Relaxed structures: AgCl

Biaxial strain was applied to AgCl in the (111) plane. Positive strain is tensile. The atoms and the rest of the lattice relaxed, so that the only stress is the imposed one.

AgCl (Fm-3m), -1% biaxial strain in the (111) plane, relaxed in PBE (VASP):
{"group": "R-3m", "cell": {"a": 3.924, "c": 9.855}, "sites": [["Ag", "3a", 0, 0, 0], ["Cl", "3b", 0, 0, 0.5]]}

AgCl (Fm-3m), -2% biaxial strain in the (111) plane, relaxed in PBE (VASP):
{"group": "R-3m", "cell": {"a": 3.884, "c": 9.999}, "sites": [["Ag", "3a", 0, 0, 0], ["Cl", "3b", 0, 0, 0.5]]}

AgCl (Fm-3m), -3% biaxial strain in the (111) plane, relaxed in PBE (VASP):
{"group": "R-3m", "cell": {"a": 3.845, "c": 10.142}, "sites": [["Ag", "3a", 0, 0, 0], ["Cl", "3b", 0, 0, 0.5]]}

AgCl (Fm-3m), -3% biaxial strain in the (111) plane, other dimensions held, relaxed in PBE (VASP):
{"group": "R-3m", "cell": {"a": 3.845, "c": 9.709}, "sites": [["Ag", "3a", 0, 0, 0], ["Cl", "3b", 0, 0, 0.5]]}
